Relaxed structures: Mg3Zn3Se4Te2

In Mg3Zn3Se4Te2, one Te atom in 6 (site 1 of 2) was replaced by As, Sb or Bi. All runs used one cell of 36 atoms, in which the atoms and the lattice relaxed.

As substituting for Te (site 1 of 2) in Mg3Zn3Se4Te2 (P3m1), 1 in 6, spin-polarized, relaxed in r2SCAN:
{"group": "P31m", "cell": {"a": 7.242, "c": 20.733}, "sites": [["As", "1a", 0, 0, 0.9645], ["Mg", "1a", 0, 0, 0.3242], ["Mg", "1a", 0, 0, 0.8394], ["Mg", "2b", "1/3", "2/3", 0.3244], ["Mg", "2b", "1/3", "2/3", 0.8327], ["Mg", "3c", 0, 0.3333, 0.4906], ["Se", "1a", 0, 0, 0.4493], ["Se", "2b", "1/3", "2/3", 0.4494], ["Se", "3c", 0, 0.3327, 0.1299], ["Se", "3c", 0, 0.6663, 0.284], ["Se", "3c", 0, 0.6689, 0.7925], ["Te", "2b", "1/3", "2/3", 0.968], ["Te", "3c", 0, 0.3338, 0.6263], ["Zn", "3c", 0, 0.3053, 0.0111], ["Zn", "3c", 0, 0.6674, 0.1647], ["Zn", "3c", 0, 0.6675, 0.6754]]}

As substituting for Te (site 1 of 2) in Mg3Zn3Se4Te2 (P3m1), 1 in 6, spin-polarized, relaxed in PBEsol:
{"group": "P31m", "cell": {"a": 7.204, "c": 20.67}, "sites": [["As", "1a", 0, 0, 0.965], ["Mg", "1a", 0, 0, 0.3239], ["Mg", "1a", 0, 0, 0.8401], ["Mg", "2b", "1/3", "2/3", 0.3242], ["Mg", "2b", "1/3", "2/3", 0.8335], ["Mg", "3c", 0, 0.3333, 0.4911], ["Se", "1a", 0, 0, 0.4491], ["Se", "2b", "1/3", "2/3", 0.4493], ["Se", "3c", 0, 0.3329, 0.1296], ["Se", "3c", 0, 0.6663, 0.283], ["Se", "3c", 0, 0.6691, 0.7923], ["Te", "2b", "1/3", "2/3", 0.9686], ["Te", "3c", 0, 0.3338, 0.6268], ["Zn", "3c", 0, 0.3062, 0.0112], ["Zn", "3c", 0, 0.6674, 0.164], ["Zn", "3c", 0, 0.6674, 0.6756]]}

Sb substituting for Te (site 1 of 2) in Mg3Zn3Se4Te2 (P3m1), 1 in 6, spin-polarized, relaxed in r2SCAN:
{"group": "P31m", "cell": {"a": 7.279, "c": 20.823}, "sites": [["Mg", "1a", 0, 0, 0.3259], ["Mg", "1a", 0, 0, 0.8283], ["Mg", "2b", "1/3", "2/3", 0.3258], ["Mg", "2b", "1/3", "2/3", 0.8306], ["Mg", "3c", 0, 0.3333, 0.4908], ["Sb", "1a", 0, 0, 0.9623], ["Se", "1a", 0, 0, 0.4498], ["Se", "2b", "1/3", "2/3", 0.4498], ["Se", "3c", 0, 0.3344, 0.1328], ["Se", "3c", 0, 0.6644, 0.7897], ["Se", "3c", 0, 0.6668, 0.2857], ["Te", "2b", "1/3", "2/3", 0.9675], ["Te", "3c", 0, 0.3323, 0.6254], ["Zn", "3c", 0, 0.3225, 0.0151], ["Zn", "3c", 0, 0.6651, 0.6719], ["Zn", "3c", 0, 0.6677, 0.1674]]}

Sb substituting for Te (site 1 of 2) in Mg3Zn3Se4Te2 (P3m1), 1 in 6, spin-polarized, relaxed in PBEsol:
{"group": "P31m", "cell": {"a": 7.24, "c": 20.753}, "sites": [["Mg", "1a", 0, 0, 0.3256], ["Mg", "1a", 0, 0, 0.8287], ["Mg", "2b", "1/3", "2/3", 0.3255], ["Mg", "2b", "1/3", "2/3", 0.8315], ["Mg", "3c", 0, 0.3333, 0.4913], ["Sb", "1a", 0, 0, 0.9624], ["Se", "1a", 0, 0, 0.4496], ["Se", "2b", "1/3", "2/3", 0.4497], ["Se", "3c", 0, 0.3344, 0.1325], ["Se", "3c", 0, 0.6642, 0.7895], ["Se", "3c", 0, 0.6668, 0.2847], ["Te", "2b", "1/3", "2/3", 0.9682], ["Te", "3c", 0, 0.3321, 0.6258], ["Zn", "3c", 0, 0.3226, 0.0151], ["Zn", "3c", 0, 0.6648, 0.6723], ["Zn", "3c", 0, 0.6678, 0.1667]]}

Bi substituting for Te (site 1 of 2) in Mg3Zn3Se4Te2 (P3m1), 1 in 6, spin-polarized, relaxed in r2SCAN:
{"group": "P31m", "cell": {"a": 7.289, "c": 20.862}, "sites": [["Bi", "1a", 0, 0, 0.9602], ["Mg", "1a", 0, 0, 0.3262], ["Mg", "1a", 0, 0, 0.8242], ["Mg", "2b", "1/3", "2/3", 0.3261], ["Mg", "2b", "1/3", "2/3", 0.8308], ["Mg", "3c", 0, 0.3332, 0.4906], ["Se", "1a", 0, 0, 0.4499], ["Se", "2b", "1/3", "2/3", 0.4499], ["Se", "3c", 0, 0.3347, 0.1338], ["Se", "3c", 0, 0.6626, 0.7889], ["Se", "3c", 0, 0.6669, 0.2863], ["Te", "2b", "1/3", "2/3", 0.9677], ["Te", "3c", 0, 0.3317, 0.6249], ["Zn", "3c", 0, 0.3279, 0.0164], ["Zn", "3c", 0, 0.664, 0.6712], ["Zn", "3c", 0, 0.6676, 0.1681]]}

Bi substituting for Te (site 1 of 2) in Mg3Zn3Se4Te2 (P3m1), 1 in 6, spin-polarized, relaxed in PBEsol:
{"group": "P31m", "cell": {"a": 7.252, "c": 20.792}, "sites": [["Bi", "1a", 0, 0, 0.96], ["Mg", "1a", 0, 0, 0.3261], ["Mg", "1a", 0, 0, 0.8238], ["Mg", "2b", "1/3", "2/3", 0.3259], ["Mg", "2b", "1/3", "2/3", 0.8316], ["Mg", "3c", 0, 0.3332, 0.4912], ["Se", "1a", 0, 0, 0.4498], ["Se", "2b", "1/3", "2/3", 0.4498], ["Se", "3c", 0, 0.3346, 0.1336], ["Se", "3c", 0, 0.662, 0.7886], ["Se", "3c", 0, 0.6669, 0.2854], ["Te", "2b", "1/3", "2/3", 0.9683], ["Te", "3c", 0, 0.3313, 0.6254], ["Zn", "3c", 0, 0.3279, 0.0166], ["Zn", "3c", 0, 0.6637, 0.6713], ["Zn", "3c", 0, 0.6676, 0.1676]]}
